Relaxed structures from a DFT study of interstitial Al in Si2CN4 (Aea2)

They can include metastable forms and reference structures, such as a clean host or a free molecule. Learned potentials proposed many of the starting structures, and made any amorphous part.

A periodic cell (AlC12N48Si24, charge +3), relaxed in r2SCAN:
85
Lattice="10.9346 0 0 5.4673 -6.963 -7.2743 5.4673 6.963 -7.2743" pbc="T T T"
C 11.005 0.005 -14.26
C 16.39 0.032 -14.312
C 19.086 -0.049 -11.898
C 13.729 0.179 -11.861
N 18.993 1.149 -11.945
N 13.627 1.368 -11.893
N 19.168 -1.251 -11.791
N 13.845 -1.028 -11.758
Si 7.669 -4.211 -9.698
Si 13.113 -4.077 -9.735
Si 15.864 -2.892 -9.717
Si 10.379 -2.785 -9.725
N 16.268 -1.272 -9.662
Si 16.929 2.724 -9.673
Si 11.469 2.851 -9.716
Si 8.703 4.092 -9.688
Si 14.246 4.155 -9.687
C 16.381 -0.076 -9.542
C 10.96 0.017 -9.487
N 11.145 1.209 -9.471
N 10.779 -1.179 -9.437
N 16.494 1.116 -9.382
N 17.068 -3.86 -8.966
N 11.615 -3.801 -8.999
N 8.864 -3.165 -8.974
N 14.347 -3.218 -8.954
N 12.989 3.244 -8.969
N 10.244 3.811 -8.955
N 15.75 3.787 -8.956
N 7.55 3.007 -8.921
Si 5.99 -4.135 -7.26
Si 11.465 -4.124 -7.299
Si 8.744 -2.785 -7.314
Si 14.183 -2.799 -7.277
Si 13.144 2.837 -7.3
Si 10.404 4.207 -7.3
Si 15.876 4.168 -7.277
Si 7.666 2.835 -7.226
N 11.111 -5.747 -7.089
N 13.823 -1.168 -7.113
N 8.473 -1.046 -7.095
C 13.641 0.021 -7.085
N 13.442 1.209 -6.992
N 5.358 5.773 -6.991
N 5.73 -5.768 -6.923
N 10.739 5.807 -6.924
C 8.334 0.085 -6.782
N 11.613 3.211 -6.557
N 12.961 -3.764 -6.533
N 7.491 -3.637 -6.534
N 15.691 -3.168 -6.536
N 10.246 -3.148 -6.542
N 6.129 3.138 -6.54
N 14.353 3.804 -6.54
N 8.861 3.882 -6.537
N 8.24 1.288 -6.382
Si 13.143 -4.193 -4.867
Si 7.67 -3.989 -4.864
Si 10.455 -2.875 -4.856
Si 4.889 -2.803 -4.856
Si 5.931 2.814 -4.875
Si 11.492 2.821 -4.915
Si 14.165 4.141 -4.862
Si 8.703 4.391 -4.911
N 10.979 -1.212 -4.673
C 10.937 -0.034 -4.724
N 10.733 1.207 -4.712
N 5.159 -1.146 -4.615
C 5.43 0.022 -4.59
Al 8.905 1.802 -4.587
N 5.745 1.192 -4.502
N 7.549 3.222 -4.205
N 11.62 -3.861 -4.084
N 6.161 -3.7 -4.104
N 3.399 -3.217 -4.09
N 8.904 -3.01 -4.115
N 12.964 3.089 -4.122
N 10.106 3.599 -4.139
N 4.762 3.8 -4.12
N 8.287 1.231 -2.844
C 8.372 0.045 -2.425
C 2.682 -0.072 -2.169
N 2.615 1.136 -2.173
N 2.733 -1.279 -2.113
N 8.485 -1.092 -2.124

A periodic cell (AlC12N48Si24, charge +1), relaxed in r2SCAN:
85
Lattice="10.9346 0 0 5.4673 -6.963 -7.2743 5.4673 6.963 -7.2743" pbc="T T T"
C 10.782 0.013 -14.309
C 16.454 0.018 -14.336
N 19.318 -1.162 -11.89
C 19.16 0.032 -11.905
N 19.003 1.225 -11.863
N 13.86 -1.199 -11.681
C 13.677 0.001 -11.709
N 13.504 1.192 -11.675
Si 13.143 -4.153 -9.697
Si 7.664 -4.139 -9.745
Si 15.89 -2.851 -9.695
Si 10.392 -2.827 -9.695
Si 11.457 2.797 -9.697
Si 16.925 2.786 -9.702
Si 8.728 4.107 -9.715
Si 14.194 4.142 -9.704
C 16.455 -0.043 -9.461
N 10.719 -1.199 -9.405
N 16.331 -1.242 -9.44
C 10.888 -0.006 -9.437
N 11.049 1.189 -9.403
N 16.587 1.156 -9.424
N 17.093 -3.863 -8.951
N 11.625 -3.787 -8.952
N 14.366 -3.18 -8.952
N 12.971 3.173 -8.956
N 10.239 3.785 -8.95
N 15.708 3.761 -8.958
N 8.882 -3.236 -8.943
N 7.511 3.16 -8.949
Si 5.973 -4.171 -7.259
Si 11.497 -4.106 -7.275
Si 8.706 -2.858 -7.27
Si 14.218 -2.785 -7.282
Si 7.658 2.787 -7.272
Si 13.126 2.829 -7.281
Si 10.396 4.146 -7.286
Si 15.855 4.13 -7.287
Al 8.259 6.327 -7.171
N 10.504 5.851 -7.06
N 5.425 -5.751 -6.979
N 11.272 -5.79 -7.006
N 8.309 -1.219 -7.028
N 13.852 -1.162 -7.039
C 8.217 -0.016 -7.028
C 13.655 0.025 -7.04
N 8.132 1.194 -6.972
N 13.452 1.211 -6.977
N 16.195 5.768 -7.03
N 7.508 -3.859 -6.511
N 12.992 -3.737 -6.523
N 10.23 -3.216 -6.522
N 15.735 -3.129 -6.532
N 6.147 3.17 -6.53
N 11.612 3.236 -6.529
N 14.345 3.79 -6.535
N 8.832 3.888 -6.535
Si 13.138 -4.125 -4.857
Si 11.464 2.826 -4.862
Si 14.2 4.173 -4.866
Si 7.656 -4.163 -4.819
Si 4.944 -2.802 -4.85
Si 10.398 -2.822 -4.848
Si 5.982 2.818 -4.849
Si 8.722 4.144 -4.797
C 10.954 -0.001 -4.663
N 10.793 -1.196 -4.621
C 5.463 0.004 -4.592
N 5.602 1.199 -4.592
N 11.124 1.192 -4.647
N 5.316 -1.191 -4.517
N 6.132 -3.803 -4.097
N 11.618 -3.795 -4.1
N 8.874 -3.163 -4.11
N 3.413 -3.144 -4.111
N 7.504 3.162 -4.103
N 12.962 3.233 -4.121
N 4.771 3.794 -4.101
N 10.238 3.759 -4.099
N 2.625 1.156 -2.472
C 2.765 -0.027 -2.435
C 8.208 -0.006 -2.183
N 8.049 1.188 -2.17
N 2.882 -1.202 -2.074
N 8.362 -1.201 -2.127

A periodic cell (AlC12N48Si24, charge -1), relaxed in r2SCAN:
85
Lattice="10.9346 0 0 5.4673 -6.963 -7.2743 5.4673 6.963 -7.2743" pbc="T T T"
C 10.895 0 -14.319
Al 15.762 0.133 -12.914
C 14.014 0.094 -11.987
N 19.249 -1.21 -11.86
C 19.149 -0.009 -11.876
N 13.718 -1.181 -11.834
N 13.195 1.084 -11.759
N 19.016 1.189 -11.829
Si 13.15 -4.162 -9.713
Si 7.673 -4.148 -9.687
Si 10.419 -2.804 -9.682
Si 15.867 -2.839 -9.698
Si 11.443 2.835 -9.695
Si 16.943 2.802 -9.679
Si 14.2 4.122 -9.707
Si 8.725 4.152 -9.687
N 10.773 -1.174 -9.399
N 16.265 -1.212 -9.429
C 10.899 0.026 -9.437
C 16.411 -0.017 -9.437
N 10.986 1.23 -9.384
N 16.565 1.179 -9.394
N 11.632 -3.806 -8.955
N 17.093 -3.789 -8.94
N 8.895 -3.18 -8.937
N 14.357 -3.188 -8.941
N 7.528 3.149 -8.939
N 12.971 3.174 -8.942
N 10.251 3.845 -8.944
N 15.719 3.771 -8.943
Si 5.989 -4.153 -7.262
Si 11.472 -4.226 -7.291
Si 14.19 -2.829 -7.269
Si 7.688 2.806 -7.254
Si 13.124 2.82 -7.268
Si 15.875 4.137 -7.267
Si 10.397 4.207 -7.264
Si 8.732 -2.861 -7.247
N 11.125 -5.874 -6.986
N 5.533 -5.763 -7.044
N 8.39 -1.224 -6.958
N 13.783 -1.206 -7.016
C 8.212 -0.03 -7.007
C 13.635 -0.009 -7.038
N 8.029 1.163 -6.997
N 13.48 1.187 -6.996
N 5.295 5.765 -7.008
N 10.732 5.859 -6.93
N 7.508 -3.832 -6.512
N 12.983 -3.814 -6.521
N 10.253 -3.251 -6.517
N 15.714 -3.16 -6.517
N 6.161 3.173 -6.52
N 11.618 3.205 -6.52
N 8.893 3.779 -6.515
N 14.359 3.77 -6.517
Si 11.457 2.809 -4.853
Si 7.644 -4.254 -4.814
Si 13.147 -4.152 -4.842
Si 10.395 -2.862 -4.847
Si 4.929 -2.794 -4.837
Si 6.01 2.838 -4.835
Si 14.201 4.13 -4.841
Si 8.71 4.224 -4.837
N 5.225 -1.152 -4.608
N 10.783 -1.228 -4.607
C 5.415 0.036 -4.604
C 10.945 -0.032 -4.642
N 5.584 1.228 -4.562
N 11.11 1.163 -4.627
N 11.624 -3.823 -4.09
N 6.148 -3.726 -4.08
N 3.409 -3.169 -4.093
N 8.891 -3.234 -4.096
N 7.532 3.154 -4.107
N 12.984 3.156 -4.095
N 4.786 3.813 -4.09
N 10.248 3.768 -4.092
N 2.774 -1.212 -2.165
N 8.387 -1.206 -2.2
C 2.69 -0.009 -2.18
C 8.228 -0.011 -2.21
N 8.117 1.19 -2.175
N 2.567 1.189 -2.14
C 5.574 -0.046 -0.481

A periodic cell (AlC12N48Si24, charge -3), relaxed in r2SCAN:
85
Lattice="10.9346 0 0 5.4673 -6.963 -7.2743 5.4673 6.963 -7.2743" pbc="T T T"
C 16.417 -0.02 -14.277
Al 12.049 -0.178 -13.744
C 13.335 -0.092 -12.225
N 19.361 -1.182 -11.873
C 19.176 0.009 -11.935
N 18.99 1.201 -11.917
N 13.869 -1.195 -11.73
N 13.574 1.121 -11.727
Si 7.658 -4.137 -9.707
Si 10.45 -2.883 -9.662
Si 15.851 -2.828 -9.706
Si 11.475 2.8 -9.693
Si 16.929 2.772 -9.707
Si 8.728 4.121 -9.7
Si 13.287 -4.359 -9.61
Si 14.2 4.299 -9.647
C 16.537 -0.064 -9.511
N 16.748 1.117 -9.495
N 16.408 -1.257 -9.445
N 10.81 -1.24 -9.375
C 10.953 -0.039 -9.423
N 11.068 1.164 -9.393
N 17.078 -3.813 -8.976
N 14.321 -3.035 -8.962
N 12.953 3.229 -8.954
N 15.681 3.608 -8.951
N 11.647 -3.892 -8.943
N 8.894 -3.208 -8.934
N 7.509 3.173 -8.943
N 10.227 3.755 -8.942
Si 5.909 -4.273 -7.318
Si 11.477 -4.177 -7.266
Si 14.208 -2.783 -7.283
Si 7.65 2.816 -7.256
Si 13.125 2.851 -7.3
Si 10.378 4.126 -7.263
Si 15.844 4.165 -7.335
N 5.458 -5.883 -7.175
Si 8.668 -2.899 -7.247
N 16.187 5.803 -7.217
N 13.45 1.199 -7.1
N 8.291 -1.248 -6.999
C 8.132 -0.049 -7.037
C 13.678 0.021 -7.024
N 7.97 1.15 -7.029
N 10.735 5.759 -7.041
N 11.155 -5.799 -6.902
N 13.905 -1.156 -6.877
N 7.453 -3.902 -6.533
N 12.964 -3.72 -6.515
N 10.21 -3.231 -6.523
N 15.706 -3.196 -6.531
N 6.159 3.234 -6.495
N 11.614 3.181 -6.516
N 8.883 3.746 -6.504
N 14.361 3.739 -6.506
Si 13.123 -4.13 -4.862
Si 4.951 -2.86 -4.859
Si 14.234 4.136 -4.851
Si 7.683 -4.276 -4.811
Si 10.343 -2.847 -4.838
Si 6.035 2.799 -4.822
Si 11.462 2.817 -4.841
Si 8.681 4.174 -4.793
N 5.546 1.173 -4.674
N 5.322 -1.228 -4.577
N 10.787 -1.217 -4.648
C 5.449 -0.029 -4.643
C 10.971 -0.026 -4.644
N 11.194 1.16 -4.616
N 6.13 -3.842 -4.095
N 11.607 -3.794 -4.104
N 3.418 -3.189 -4.101
N 8.831 -3.14 -4.092
N 7.548 3.049 -4.053
N 12.982 3.209 -4.103
N 10.233 3.744 -4.097
N 4.8 3.761 -4.071
C 2.755 -0.005 -2.268
N 2.626 1.192 -2.267
N 2.893 -1.202 -2.208
N 8.538 -1.137 -1.88
N 8.493 1.235 -1.849
C 9.047 0.057 -1.434
C 10.106 0.034 -0.468

A periodic cell (AlC12N48Si24, charge -2, atomic moments summing to 0.5 μB), relaxed in r2SCAN:
85
Lattice="10.9346 0 0 5.4673 -6.963 -7.2743 5.4673 6.963 -7.2743" pbc="T T T"
C 16.414 -0.025 -14.269
Al 12.056 -0.179 -13.75
C 13.369 -0.099 -12.238
N 19.378 -1.17 -11.86
C 19.183 0.02 -11.916
N 19 1.212 -11.911
N 13.837 -1.215 -11.73
N 13.552 1.109 -11.728
Si 7.66 -4.134 -9.708
Si 10.455 -2.881 -9.66
Si 15.849 -2.816 -9.713
Si 11.474 2.796 -9.69
Si 16.933 2.773 -9.712
Si 8.728 4.123 -9.691
Si 14.206 4.27 -9.662
Si 13.266 -4.332 -9.607
C 16.52 -0.055 -9.505
N 16.727 1.126 -9.495
N 10.831 -1.246 -9.363
N 16.386 -1.247 -9.437
C 10.975 -0.045 -9.407
N 11.1 1.158 -9.38
N 17.075 -3.802 -8.981
N 14.324 -3.051 -8.96
N 15.682 3.618 -8.956
N 11.646 -3.908 -8.938
N 8.898 -3.207 -8.938
N 7.506 3.17 -8.943
N 12.952 3.257 -8.945
N 10.228 3.747 -8.941
Si 5.904 -4.249 -7.33
Si 11.469 -4.182 -7.255
Si 8.667 -2.901 -7.253
Si 14.202 -2.779 -7.28
Si 7.65 2.803 -7.26
Si 13.128 2.854 -7.292
Si 10.376 4.119 -7.263
Si 15.845 4.146 -7.334
N 5.469 -5.888 -7.22
N 16.186 5.805 -7.24
N 13.486 1.212 -7.099
N 8.273 -1.259 -6.991
C 8.116 -0.06 -7.034
C 13.698 0.03 -7.032
N 7.952 1.139 -7.029
N 10.728 5.755 -7.041
N 11.161 -5.806 -6.888
N 13.914 -1.15 -6.895
N 7.451 -3.92 -6.543
N 12.959 -3.718 -6.515
N 10.204 -3.233 -6.522
N 15.7 -3.208 -6.525
N 6.159 3.24 -6.492
N 11.615 3.177 -6.518
N 8.878 3.739 -6.506
N 14.361 3.766 -6.509
Si 13.126 -4.12 -4.859
Si 4.95 -2.858 -4.852
Si 7.674 -4.279 -4.817
Si 10.347 -2.843 -4.843
Si 6.031 2.792 -4.819
Si 11.464 2.817 -4.843
Si 14.233 4.146 -4.844
Si 8.681 4.158 -4.798
N 5.541 1.171 -4.677
N 5.347 -1.233 -4.579
N 10.772 -1.211 -4.648
C 5.456 -0.032 -4.648
C 10.962 -0.021 -4.644
N 11.183 1.165 -4.605
N 6.128 -3.852 -4.096
N 11.607 -3.788 -4.106
N 3.415 -3.172 -4.096
N 8.83 -3.148 -4.095
N 7.553 3.032 -4.05
N 12.986 3.209 -4.103
N 10.234 3.749 -4.102
N 4.805 3.768 -4.073
N 2.889 -1.203 -2.158
C 2.748 -0.006 -2.238
N 2.602 1.19 -2.24
N 8.586 -1.115 -1.96
N 8.47 1.237 -1.803
C 9.005 0.058 -1.487
C 10.144 0.028 -0.478

A periodic cell (AlC12N48Si24, atomic moments summing to 0.5 μB), relaxed in r2SCAN:
85
Lattice="10.9346 0 0 5.4673 -6.963 -7.2743 5.4673 6.963 -7.2743" pbc="T T T"
C 10.825 0.013 -14.285
C 16.51 -0.027 -14.285
C 19.132 0.004 -11.875
N 19.025 1.206 -11.86
N 13.839 -1.21 -11.77
N 19.237 -1.199 -11.834
C 13.662 -0.016 -11.811
N 13.485 1.176 -11.741
Si 7.666 -4.225 -9.708
Si 13.142 -4.147 -9.69
Si 10.383 -2.837 -9.676
Si 15.888 -2.837 -9.686
Si 11.447 2.804 -9.683
Si 16.939 2.807 -9.682
Si 14.19 4.137 -9.69
Si 8.725 4.194 -9.698
N 10.707 -1.204 -9.382
N 16.294 -1.217 -9.424
C 10.893 -0.013 -9.424
C 16.435 -0.02 -9.448
N 11.072 1.179 -9.402
N 16.583 1.178 -9.412
N 11.624 -3.793 -8.935
N 17.091 -3.828 -8.936
N 8.874 -3.245 -8.933
N 14.362 -3.177 -8.941
N 7.516 3.199 -8.94
N 12.968 3.173 -8.94
N 10.237 3.787 -8.938
N 15.706 3.77 -8.941
Si 5.967 -4.148 -7.256
Si 11.488 -4.146 -7.257
Si 8.712 -2.856 -7.264
Si 14.209 -2.797 -7.268
Si 7.669 2.809 -7.269
Si 13.133 2.818 -7.264
Si 10.406 4.123 -7.263
Si 15.857 4.132 -7.266
N 11.225 -5.8 -6.978
N 5.466 -5.747 -6.964
N 8.323 -1.226 -7.008
N 13.837 -1.177 -7.032
C 8.18 -0.027 -7.041
C 13.678 0.016 -7.031
N 8.034 1.173 -7.02
N 13.519 1.208 -6.982
N 5.276 5.773 -7.013
N 10.812 5.751 -7.002
N 7.5 -3.844 -6.506
N 12.991 -3.757 -6.51
N 10.231 -3.224 -6.514
N 15.723 -3.138 -6.513
N 6.153 3.182 -6.512
N 11.616 3.16 -6.516
N 8.884 3.788 -6.508
N 14.344 3.796 -6.512
Si 7.651 -4.174 -4.817
Si 13.149 -4.132 -4.837
Si 4.943 -2.796 -4.833
Si 10.393 -2.843 -4.84
Si 5.989 2.823 -4.833
Si 11.457 2.787 -4.843
Si 8.739 4.137 -4.824
Si 14.181 4.143 -4.83
N 5.396 -1.195 -4.566
N 10.752 -1.216 -4.601
C 5.486 0.007 -4.594
C 10.904 -0.021 -4.625
N 5.601 1.206 -4.564
N 11.028 1.178 -4.597
N 6.134 -3.803 -4.085
N 11.622 -3.802 -4.088
N 8.875 -3.194 -4.09
N 3.418 -3.142 -4.096
N 12.978 3.137 -4.102
N 7.512 3.168 -4.093
N 4.773 3.805 -4.088
N 10.256 3.773 -4.088
C 2.711 -0.024 -2.872
C 8.207 -0.003 -2.183
N 8.055 1.193 -2.155
N 8.359 -1.198 -2.145
N 2.907 -1.12 -2.118
N 2.536 1.084 -2.136
Al 2.734 -0.011 -0.586

A periodic cell (AlC12N48Si24, charge +2, atomic moments summing to 0.6 μB), relaxed in r2SCAN:
85
Lattice="10.9346 0 0 5.4673 -6.963 -7.2743 5.4673 6.963 -7.2743" pbc="T T T"
C 10.812 -0.115 -14.359
C 16.351 0.051 -14.292
N 13.619 -1.118 -12.423
C 13.569 0.062 -11.995
N 19.316 -1.121 -11.867
C 19.187 0.079 -11.889
N 19.067 1.281 -11.851
N 13.504 1.208 -11.719
Si 7.636 -4.147 -9.743
Si 13.131 -4.136 -9.679
Si 15.873 -2.852 -9.674
Si 10.375 -2.836 -9.691
Si 11.438 2.795 -9.665
Si 16.894 2.769 -9.714
Si 8.694 4.127 -9.65
Si 14.182 4.161 -9.66
C 16.457 -0.059 -9.455
N 16.336 -1.257 -9.417
N 10.672 -1.197 -9.413
C 10.854 -0.004 -9.415
N 16.587 1.139 -9.436
N 11.032 1.189 -9.361
N 17.06 -3.905 -8.951
N 11.613 -3.778 -8.939
N 8.87 -3.276 -8.935
N 14.344 -3.15 -8.946
N 7.483 3.117 -8.94
N 12.953 3.179 -8.935
N 15.688 3.722 -8.939
N 10.228 3.821 -8.946
Si 6.002 -4.312 -7.253
Si 11.48 -4.095 -7.256
Si 8.701 -2.885 -7.265
Si 14.229 -2.8 -7.261
Si 7.628 2.642 -7.291
Si 13.115 2.831 -7.258
Si 15.883 4.062 -7.268
Si 10.386 4.202 -7.292
N 6.042 -6.025 -7.076
N 8.278 -1.258 -7.054
N 11.21 -5.762 -6.98
N 14.015 -1.14 -6.99
C 8.26 -0.062 -7.024
C 13.725 0.032 -6.991
N 5.774 5.584 -7.042
Al 7.658 5.555 -7.029
N 10.47 5.865 -6.997
N 8.26 1.152 -6.933
N 13.449 1.21 -6.932
N 8.728 3.892 -6.612
N 7.503 -3.847 -6.487
N 12.965 -3.692 -6.5
N 15.696 -3.338 -6.499
N 10.22 -3.187 -6.51
N 6.122 2.999 -6.522
N 11.577 3.254 -6.524
N 14.338 3.839 -6.531
Si 4.93 -2.837 -4.852
Si 11.427 2.864 -4.854
Si 14.188 4.21 -4.852
Si 7.64 -4.078 -4.801
Si 13.125 -4.081 -4.834
Si 10.382 -2.78 -4.839
Si 5.961 2.765 -4.814
Si 8.681 4.155 -4.844
N 5.406 -1.228 -4.694
N 10.763 -1.147 -4.615
C 5.527 -0.034 -4.593
C 10.895 0.052 -4.626
N 11.032 1.252 -4.577
N 5.66 1.157 -4.428
N 6.114 -3.819 -4.066
N 11.594 -3.77 -4.093
N 8.862 -3.128 -4.076
N 3.376 -3.043 -4.065
N 7.479 3.231 -4.086
N 12.94 3.243 -4.115
N 4.755 3.781 -4.102
N 10.195 3.86 -4.12
N 2.565 1.105 -2.384
C 8.232 0.016 -2.155
N 8.081 1.212 -2.192
N 8.389 -1.178 -2.059
C 2.663 -0.032 -2.081
N 2.733 -1.218 -1.645

A periodic cell (AlC12N48Si24, charge -5), relaxed in r2SCAN:
85
Lattice="10.9346 0 0 5.4673 -6.963 -7.2743 5.4673 6.963 -7.2743" pbc="T T T"
Al 12.38 -0.12 -14.303
C 16.418 -0.043 -14.258
C 13.346 -0.087 -12.47
N 13.716 -1.217 -11.863
C 19.183 0.018 -11.91
N 19 1.212 -11.895
N 19.357 -1.178 -11.842
N 13.503 1.08 -11.823
Si 7.654 -4.266 -9.659
Si 10.44 -2.912 -9.655
Si 15.824 -2.813 -9.714
Si 11.48 2.786 -9.694
Si 16.951 2.8 -9.703
Si 13.294 -4.386 -9.606
Si 8.731 4.273 -9.641
Si 14.205 4.285 -9.634
N 16.258 -1.202 -9.455
C 16.485 -0.029 -9.532
N 16.777 1.135 -9.538
N 10.828 -1.267 -9.362
C 10.977 -0.068 -9.426
N 11.099 1.134 -9.405
N 17.065 -3.728 -8.981
N 14.302 -3.045 -8.954
N 7.522 3.175 -8.958
N 11.647 -3.913 -8.937
N 8.89 -3.211 -8.947
N 12.965 3.195 -8.948
N 15.679 3.582 -8.94
N 10.247 3.722 -8.941
Si 5.899 -4.253 -7.34
Si 11.478 -4.2 -7.261
Si 8.676 -2.91 -7.272
Si 14.197 -2.793 -7.277
Si 7.645 2.815 -7.283
Si 13.139 2.866 -7.283
Si 10.375 4.105 -7.277
Si 15.869 4.209 -7.335
N 16.295 5.808 -7.256
N 5.503 -5.847 -7.201
C 8.135 -0.056 -7.059
N 7.928 1.135 -7.059
N 13.483 1.215 -7.053
N 8.34 -1.246 -7.012
C 13.676 0.028 -7.015
N 10.733 5.737 -6.994
N 11.178 -5.824 -6.882
N 13.867 -1.159 -6.908
N 7.441 -3.859 -6.544
N 12.958 -3.727 -6.499
N 10.209 -3.25 -6.518
N 15.693 -3.18 -6.526
N 6.162 3.224 -6.502
N 11.623 3.184 -6.51
N 8.895 3.692 -6.512
N 14.373 3.766 -6.497
Si 7.661 -4.297 -4.842
Si 13.146 -4.101 -4.832
Si 4.939 -2.851 -4.847
Si 10.33 -2.85 -4.835
Si 6.033 2.801 -4.83
Si 11.463 2.834 -4.828
Si 14.22 4.123 -4.828
Si 8.648 4.175 -4.821
N 10.737 -1.203 -4.664
C 5.473 -0.029 -4.658
N 5.548 1.174 -4.687
N 5.402 -1.232 -4.624
C 10.919 -0.01 -4.645
N 11.108 1.182 -4.635
N 6.123 -3.845 -4.096
N 11.612 -3.771 -4.105
N 8.826 -3.179 -4.091
N 3.417 -3.145 -4.071
N 7.543 3.035 -4.053
N 12.976 3.189 -4.078
N 4.799 3.756 -4.068
N 10.222 3.786 -4.115
N 2.579 1.129 -2.18
N 3.032 -1.12 -2.079
N 8.542 -1.177 -1.81
N 8.492 1.214 -1.846
C 2.492 -0.031 -1.537
C 9.093 0.044 -1.402
C 10.165 0.043 -0.489

A periodic cell (AlC12N48Si24, charge -4, atomic moments summing to 0.5 μB), relaxed in r2SCAN:
85
Lattice="10.9346 0 0 5.4673 -6.963 -7.2743 5.4673 6.963 -7.2743" pbc="T T T"
Al 12.403 -0.124 -14.3
C 16.42 -0.05 -14.251
C 13.335 -0.09 -12.459
N 13.695 -1.227 -11.863
C 19.184 0.024 -11.893
N 19.011 1.219 -11.894
N 19.358 -1.172 -11.828
N 13.499 1.076 -11.817
Si 7.663 -4.265 -9.663
Si 10.446 -2.909 -9.653
Si 15.825 -2.8 -9.713
Si 11.478 2.783 -9.689
Si 16.957 2.798 -9.706
Si 13.27 -4.361 -9.604
Si 8.734 4.274 -9.64
Si 14.212 4.253 -9.649
C 16.469 -0.021 -9.518
N 16.774 1.139 -9.536
N 10.855 -1.274 -9.35
N 16.222 -1.19 -9.425
C 11.005 -0.074 -9.411
N 11.133 1.128 -9.39
N 17.07 -3.72 -8.986
N 14.303 -3.066 -8.954
N 7.52 3.183 -8.954
N 11.646 -3.931 -8.931
N 8.896 -3.213 -8.947
N 12.963 3.227 -8.936
N 15.682 3.593 -8.943
N 10.245 3.715 -8.936
Si 5.889 -4.233 -7.355
N 5.49 -5.858 -7.264
Si 8.667 -2.911 -7.274
Si 14.19 -2.793 -7.276
Si 7.648 2.809 -7.284
Si 13.145 2.866 -7.273
Si 10.379 4.096 -7.272
Si 15.869 4.193 -7.333
N 16.274 5.822 -7.288
Si 11.469 -4.205 -7.248
C 8.119 -0.062 -7.058
N 7.914 1.13 -7.061
N 13.522 1.223 -7.057
N 8.32 -1.253 -7.007
C 13.698 0.033 -7.022
N 10.745 5.729 -6.993
N 11.179 -5.83 -6.874
N 13.878 -1.156 -6.921
N 7.431 -3.879 -6.552
N 12.953 -3.726 -6.499
N 10.2 -3.252 -6.519
N 15.682 -3.203 -6.516
N 6.163 3.239 -6.498
N 11.629 3.174 -6.507
N 8.896 3.687 -6.51
N 14.372 3.797 -6.499
Si 7.657 -4.301 -4.843
Si 13.145 -4.096 -4.829
Si 4.941 -2.853 -4.84
Si 10.336 -2.846 -4.842
Si 6.031 2.797 -4.826
Si 11.461 2.834 -4.825
Si 14.22 4.131 -4.817
Si 8.65 4.171 -4.823
N 10.737 -1.202 -4.667
C 5.474 -0.03 -4.672
N 5.545 1.174 -4.696
N 5.413 -1.234 -4.641
C 10.918 -0.008 -4.648
N 11.101 1.184 -4.618
N 6.125 -3.853 -4.093
N 11.61 -3.769 -4.104
N 8.826 -3.173 -4.09
N 3.416 -3.136 -4.072
N 12.98 3.184 -4.081
N 4.806 3.763 -4.069
N 10.222 3.793 -4.111
N 7.551 3.02 -4.047
N 2.564 1.13 -2.158
N 3.044 -1.116 -2.077
N 8.595 -1.149 -1.905
N 8.466 1.209 -1.813
C 2.495 -0.037 -1.532
C 9.037 0.043 -1.452
C 10.178 0.04 -0.478

A periodic cell (AlC12N48Si24, charge +3), relaxed in r2SCAN:
85
Lattice="10.9346 0 0 5.4673 -6.963 -7.2743 5.4673 6.963 -7.2743" pbc="T T T"
C 16.363 0.02 -14.335
C 10.963 0.012 -14.233
C 13.651 0.146 -11.871
N 18.878 1.085 -11.857
N 13.622 1.345 -11.876
N 19.272 -1.299 -11.752
N 13.671 -1.067 -11.802
C 19.078 -0.106 -11.836
N 15.697 -3.029 -11.377
Si 7.627 -4.234 -9.704
Si 13.153 -4.089 -9.694
Si 10.385 -2.881 -9.736
Si 15.879 -2.775 -9.667
Si 11.464 2.782 -9.721
Si 16.907 2.805 -9.683
Si 8.72 4.078 -9.708
Si 14.204 4.13 -9.659
N 10.8 -1.261 -9.569
C 10.959 -0.062 -9.579
N 11.121 1.135 -9.542
C 16.338 0.018 -9.394
N 16.436 1.219 -9.406
N 16.234 -1.18 -9.301
N 11.629 -3.848 -8.982
N 17.059 -3.819 -8.96
N 8.871 -3.234 -8.987
N 12.978 3.159 -8.954
N 10.24 3.742 -8.962
N 14.351 -3.184 -8.936
N 7.529 3.061 -8.943
N 15.732 3.845 -8.942
Si 11.444 -4.153 -7.276
Si 5.992 -4.131 -7.267
Si 8.742 -2.808 -7.339
Si 13.111 2.78 -7.271
Si 7.676 2.877 -7.263
Si 10.411 4.176 -7.314
Si 15.844 4.178 -7.255
Si 14.164 -2.831 -7.249
N 8.433 -1.074 -7.235
N 10.964 -5.739 -7.023
N 13.717 -1.237 -6.977
C 13.587 -0.038 -7.01
C 8.298 0.075 -6.99
N 13.436 1.158 -6.963
N 10.826 5.781 -7.043
N 5.709 -5.763 -6.936
N 5.284 5.785 -6.921
N 8.197 1.269 -6.59
N 12.972 -3.865 -6.536
N 7.496 -3.647 -6.528
N 15.694 -3.169 -6.527
N 10.253 -3.101 -6.546
N 6.135 3.155 -6.544
N 11.581 3.165 -6.538
N 14.329 3.757 -6.531
N 8.873 3.893 -6.534
Si 13.115 -4.237 -4.855
Si 7.684 -4.014 -4.859
Si 4.888 -2.85 -4.854
Si 10.432 -2.803 -4.856
Si 5.986 2.779 -4.895
Si 11.358 2.874 -4.872
Si 14.138 4.053 -4.851
Si 8.749 4.374 -4.886
C 5.675 -0.056 -4.651
C 10.692 0.079 -4.679
N 10.393 1.308 -4.672
N 5.193 -1.14 -4.609
N 10.829 -1.098 -4.633
N 6.262 1.051 -4.646
Al 8.37 1.445 -4.635
N 7.604 3.17 -4.188
N 11.614 -3.776 -4.089
N 6.169 -3.713 -4.101
N 3.402 -3.255 -4.107
N 8.887 -3.004 -4.098
N 12.906 3.029 -4.13
N 4.733 3.596 -4.111
N 8.232 1.186 -2.695
C 8.285 0.003 -2.282
N 2.812 -1.283 -2.158
C 2.673 -0.085 -2.179
N 2.525 1.113 -2.148
N 8.354 -1.152 -2.032
